Relaxed structures: CaHfN2

In CaHfN2, a fraction x of the Hf atoms was replaced by Zr. Every composition used one cell of 12 atoms with 3 of these sites, and the atoms and the lattice relaxed.

CaHfN2 (R-3m), relaxed in SOGGA (VASP):
{"group": "R-3m", "cell": {"a": 3.249, "c": 16.616}, "sites": [["Ca", "3a", 0, 0, 0], ["Hf", "3b", 0, 0, 0.5], ["N", "6c", 0, 0, 0.2377]]}

Ca3Hf2ZrN6 (C2/m), relaxed in PBEsol (our DFT code):
{"group": "C2/m", "cell": {"a": 5.66, "b": 9.804, "c": 5.862, "beta": 108.78}, "sites": [["Ca", "2a", 0, 0, 0], ["Ca", "4g", 0, 0.3334, 0], ["Hf", "4h", 0, 0.1667, 0.5], ["N", "4i", 0.2363, 0, 0.7146], ["N", "8j", 0.2391, 0.3324, 0.7146], ["Zr", "2d", 0, 0.5, 0.5]]}

Ca3Hf2ZrN6 (C2/m), relaxed in r2SCAN (our DFT code):
{"group": "C2/m", "cell": {"a": 5.697, "b": 9.867, "c": 5.901, "beta": 108.77}, "sites": [["Ca", "2a", 0, 0, 0], ["Ca", "4g", 0, 0.3333, 0], ["Hf", "4h", 0, 0.1667, 0.5], ["N", "4i", 0.2357, 0, 0.7136], ["N", "8j", 0.239, 0.3322, 0.7136], ["Zr", "2d", 0, 0.5, 0.5]]}

Ca3Hf2ZrN6 (C2/m), relaxed in SOGGA (VASP):
{"group": "C2/m", "cell": {"a": 5.647, "b": 9.78, "c": 5.854, "beta": 108.75}, "sites": [["Ca", "2a", 0, 0, 0], ["Ca", "4g", 0, 0.3334, 0], ["Hf", "4h", 0, 0.1667, 0.5], ["N", "4i", 0.2355, 0, 0.7139], ["N", "8j", 0.2392, 0.3321, 0.7138], ["Zr", "2d", 0, 0.5, 0.5]]}

Ca3HfZr2N6 (C2/m), relaxed in PBEsol (our DFT code):
{"group": "C2/m", "cell": {"a": 5.676, "b": 9.831, "c": 5.866, "beta": 108.81}, "sites": [["Ca", "2a", 0, 0, 0], ["Ca", "4g", 0, 0.3333, 0], ["Hf", "2d", 0, 0.5, 0.5], ["N", "4i", 0.2403, 0, 0.7151], ["N", "8j", 0.2374, 0.3343, 0.7151], ["Zr", "4h", 0, 0.1667, 0.5]]}

Ca3HfZr2N6 (C2/m), relaxed in r2SCAN (our DFT code):
{"group": "C2/m", "cell": {"a": 5.715, "b": 9.899, "c": 5.908, "beta": 108.81}, "sites": [["Ca", "2a", 0, 0, 0], ["Ca", "4g", 0, 0.3334, 0], ["Hf", "2d", 0, 0.5, 0.5], ["N", "4i", 0.2403, 0, 0.7142], ["N", "8j", 0.237, 0.3344, 0.7142], ["Zr", "4h", 0, 0.1667, 0.5]]}

Ca3HfZr2N6 (C2/m), relaxed in SOGGA (VASP):
{"group": "C2/m", "cell": {"a": 5.665, "b": 9.813, "c": 5.861, "beta": 108.8}, "sites": [["Ca", "2a", 0, 0, 0], ["Ca", "4g", 0, 0.3333, 0], ["Hf", "2d", 0, 0.5, 0.5], ["N", "4i", 0.2407, 0, 0.7146], ["N", "8j", 0.237, 0.3346, 0.7146], ["Zr", "4h", 0, 0.1667, 0.5]]}

CaZrN2 (R-3m), relaxed in SOGGA (VASP):
{"group": "R-3m", "cell": {"a": 3.282, "c": 16.66}, "sites": [["Ca", "3a", 0, 0, 0], ["N", "6c", 0, 0, 0.2385], ["Zr", "3b", 0, 0, 0.5]]}
